Crystal record: AlW2Mo (F-43m)

This crystal was built from TaW2Mo (F-43m; itself made from W by substitution) by replacing Ta by Al.

PBE: plane-wave DFT (VASP), gave the structure
PET-MAD-S 1.6: machine-learned potential, relaxed for itself

Computing times, on virtual CPUs of a shared server
Method | k-points | One run
PBE (VASP) | 10×10×10 | 39 s on 1 CPU
LAK (VASP) | 10×10×10 | 2.4 min on 1 CPU
PET-MAD-S 1.6 | n/a | under 1 s on 1 CPU
One run is the wall time to compute the 4-atom cell from scratch, at fixed geometry with those k-points, plus any analysis of its bands, orbitals and charges, which differs between methods.

The plasma energy is the unscreened one, from the bands' slopes on the Fermi surface, which was sampled on a fine grid of its own, and not on the k-mesh. It is not the plasmon's energy, which is shifted by transitions between bands. Among metals that have been measured, Drude fits to optical data mostly come within 10% of such values for simple and noble metals. They are up to about 40% lower for transition metals and their compounds, and lower still for strongly correlated ones. Spin-orbit coupling can matter with W: in tests on metals with 5d elements, it lowered the plasma energy by 5% typically and 17% at most. The product ρλ of resistivity and mean free path follows from the Fermi surface alone, which was sampled on a fine grid of its own, and not on the k-mesh. It assumes one mean free path λ for all electrons, and gives neither ρ nor λ by itself. The smaller it is, the less resistivity a thin film's or wire's surfaces add. As a guide to real films it is rough: among metals that have been measured, fits to resistivity against thickness match it for some, and are larger for most, at times tenfold. Spin-orbit coupling can matter with W: in tests on W and Pt, it raised ρλ by 10 to 25%.

Formation energy (eV/atom): PBE gives 0.071, PET-MAD-S 1.6 gives 0.059
Volume per atom (Å³): PBE gives 15.71, PET-MAD-S 1.6 gives 15.54
Drude plasma energy (mean over directions), in eV: PBE gives 5.75
Resistivity times mean free path, ρλ (mean over directions), in 10⁻¹⁶ Ω m²: PBE gives 7.33

It has no band gap in PBE, and the states at the Fermi level are mainly W d and Mo d.

At 0 K, PBE finds no imaginary vibration at the zone centre. In PBE it is unstable against its elements.

The crystal is cubic (F-43m). Its primitive cell in fractional coordinates:
a, b, c = 4.462, 4.462, 4.462 Å; α, β, γ = 60°, 60°, 60°
Mo 0 0 0
Al 0.75 0.75 0.75
W 0.5 0.5 0.5
W 0.25 0.25 0.25